Computed properties of RhPt5 (P4/mmm)

The starting structure is a calculated one from the Alexandria database (agm005545842).

Method
We optimised the atoms and lattice with plane-wave r2SCAN in our DFT code, keeping the symmetry. We then ran the hybrid HSE06 (our DFT code) on the result. For comparison we relaxed it with PBEsol (our DFT code) and the machine-learned potential PET-MAD-S 1.6.

Computing times, on virtual CPUs of a shared AMD EPYC server
Method | k-points | One run
r2SCAN (our DFT code) | 14×14×3 | 40 s on 1 CPU
r2SCAN (VASP) | 14×14×3 | not given
PBEsol (our DFT code) | 14×14×3 | 25 s on 1 CPU
SCAN+rVV10 (VASP) | 14×14×3 | not given
r2SCAN+SOC (our DFT code) | 14×14×3 | 86 s on 1 CPU
HSE06 (our DFT code) | 13×13×3 | 30 s on 8 CPUs
PET-MAD-S 1.6 | n/a | under 1 s on 1 CPU
One run is the wall time to compute the 6-atom cell from scratch, at fixed geometry with those k-points, plus any analysis of its bands, orbitals and charges, which differs between methods.

HSE06 tends to make a metal's bands too wide and its moments too large, so a GGA is often nearer to measurement. The density of states is a broadened average over interpolated bands, and can be 20% or more from the value at the Fermi level itself.

Structure
The crystal is tetragonal (P4/mmm). Its primitive cell in extended XYZ format, in Å:
6
Lattice="2.7642 0 0 0 2.7642 0 0 0 11.8015" pbc="T T T"
Rh 0 0 0
Pt 1.382 1.382 5.901
Pt 0 0 3.893
Pt 0 0 7.908
Pt 1.382 1.382 1.888
Pt 1.382 1.382 9.913

Stability
At 0 K, PBEsol finds no imaginary vibration at the zone centre.

Properties
Property | r2SCAN | HSE06 | PBEsol | PET-MAD-S 1.6
Formation energy (eV/atom) | −0.010 | n/a | −0.009 | −0.024
Volume per atom (Å³) | 15.03 | n/a | 14.78 | 15.13
Bulk modulus (GPa) | n/a | n/a | 290 | 221
Density of states at E_F (states/eV per atom) | 1.71 | 1.32 | 1.75 | n/a
Shear modulus (GPa) | n/a | n/a | 85 | 48
Debye temperature from elasticity (K) | n/a | n/a | 281 | 212
Highest phonon at Γ (cm⁻¹) | n/a | n/a | 215 | 204

It has no band gap in r2SCAN, and the states at the Fermi level are mainly Pt d and Rh d. It has none in HSE06 either.